Relaxed structures: SiSe2

In SiSe2, every Se atom was replaced by O, S or Te. Each began in the structure of SiSe2, and the atoms and the lattice relaxed within its symmetry.

SiSe2 (P-3m1), relaxed in r2SCAN+D4 (VASP):
{"group": "P-3m1", "cell": {"a": 3.481, "c": 6.204}, "sites": [["Se", "2d", "1/3", "2/3", 0.2291], ["Si", "1a", 0, 0, 0]]}

SiO2 (P-3m1), relaxed in r2SCAN+D3(BJ) (VASP):
{"group": "P-3m1", "cell": {"a": 2.673, "c": 4.512}, "sites": [["O", "2d", "1/3", "2/3", 0.1996], ["Si", "1a", 0, 0, 0]]}

SiO2 (P-3m1), relaxed in rev-vdW-DF2 (VASP):
{"group": "P-3m1", "cell": {"a": 2.698, "c": 4.545}, "sites": [["O", "2d", "1/3", "2/3", 0.2003], ["Si", "1a", 0, 0, 0]]}

SiS2 (P-3m1), relaxed in r2SCAN+D3(BJ) (VASP):
{"group": "P-3m1", "cell": {"a": 3.272, "c": 5.84}, "sites": [["S", "2d", "1/3", "2/3", 0.2244], ["Si", "1a", 0, 0, 0]]}

SiS2 (P-3m1), relaxed in rev-vdW-DF2 (VASP):
{"group": "P-3m1", "cell": {"a": 3.291, "c": 5.818}, "sites": [["S", "2d", "1/3", "2/3", 0.2282], ["Si", "1a", 0, 0, 0]]}

SiTe2 (P-3m1), relaxed in LDA (GPAW):
{"group": "P-3m1", "cell": {"a": 3.718, "c": 6.462}, "sites": [["Si", "1a", 0, 0, 0], ["Te", "2d", "1/3", "2/3", 0.2512]]}

SiTe2 (P-3m1), relaxed in r2SCAN+D4 (VASP):
{"group": "P-3m1", "cell": {"a": 3.785, "c": 6.792}, "sites": [["Si", "1a", 0, 0, 0], ["Te", "2d", "1/3", "2/3", 0.2369]]}

SiS2 (P-3m1), held on the lattice of SiSe2, relaxed in r2SCAN+D3(BJ) (VASP) (doubtful: two programs disagree under rev-vdW-DF2):
{"group": "P-3m1", "cell": {"a": 3.478, "c": 6.155}, "sites": [["S", "2d", "1/3", "2/3", 0.206], ["Si", "1a", 0, 0, 0]]}

SiS2 (P-3m1), held on the lattice of SiSe2, relaxed in rev-vdW-DF2 (VASP) (doubtful: two programs disagree under rev-vdW-DF2):
{"group": "P-3m1", "cell": {"a": 3.503, "c": 6.12}, "sites": [["S", "2d", "1/3", "2/3", 0.2099], ["Si", "1a", 0, 0, 0]]}
